Relaxed structures: Fe3RhCo2

Films of Fe3RhCo2 with (110) faces were cut to different thicknesses. Each has the bulk's composition, and bare surfaces. The in-plane lattice was held at the bulk's, and all atoms relaxed.

The (110) surface of Fe3RhCo2 (P4/mmm), 4.0 Å film, spin-polarized, relaxed in PBEsol:
12
Lattice="8.6341 0 0 0 4.0256 0 0 0 15.0127" pbc="T T F"
Fe 0 2.013 6.517
Fe 2.76 2.013 6.492
Fe 5.874 2.013 6.492
Co 1.392 0 6.631
Rh 4.317 0 6.555
Co 7.242 0 6.631
Co 1.392 2.013 8.382
Co 7.242 2.013 8.382
Fe 0 0 8.495
Fe 2.76 0 8.521
Fe 5.874 0 8.521
Rh 4.317 2.013 8.457

The (110) surface of Fe3RhCo2 (P4/mmm), 6.0 Å film, spin-polarized, relaxed in PBEsol:
18
Lattice="8.6341 0 0 0 4.0256 0 0 0 17.0255" pbc="T T F"
Rh 4.317 0 6.518
Fe 0 2.013 6.529
Fe 2.731 2.013 6.469
Fe 5.903 2.013 6.469
Co 1.39 0 6.625
Co 7.244 0 6.625
Fe 0 0 8.513
Fe 2.777 0 8.513
Fe 5.857 0 8.513
Co 1.406 2.013 8.513
Rh 4.317 2.013 8.513
Co 7.228 2.013 8.513
Co 1.39 0 10.4
Co 7.244 0 10.4
Rh 4.317 0 10.507
Fe 0 2.013 10.497
Fe 2.731 2.013 10.556
Fe 5.903 2.013 10.556

The (110) surface of Fe3RhCo2 (P4/mmm), 8.1 Å film, spin-polarized, relaxed in PBEsol:
24
Lattice="8.6341 0 0 0 4.0256 0 0 0 19.0382" pbc="T T F"
Rh 4.317 0 6.513
Fe 0 2.013 6.533
Fe 2.726 2.013 6.452
Fe 5.908 2.013 6.452
Co 1.381 0 6.638
Co 7.253 0 6.638
Fe 0 0 8.532
Fe 2.772 0 8.486
Fe 5.862 0 8.486
Co 1.41 2.013 8.511
Rh 4.317 2.013 8.486
Co 7.225 2.013 8.511
Co 1.41 0 10.528
Co 7.225 0 10.528
Fe 0 2.013 10.506
Rh 4.317 0 10.552
Fe 2.772 2.013 10.552
Fe 5.862 2.013 10.552
Co 1.381 2.013 12.4
Co 7.253 2.013 12.4
Fe 0 0 12.505
Rh 4.317 2.013 12.525
Fe 2.726 0 12.586
Fe 5.908 0 12.586
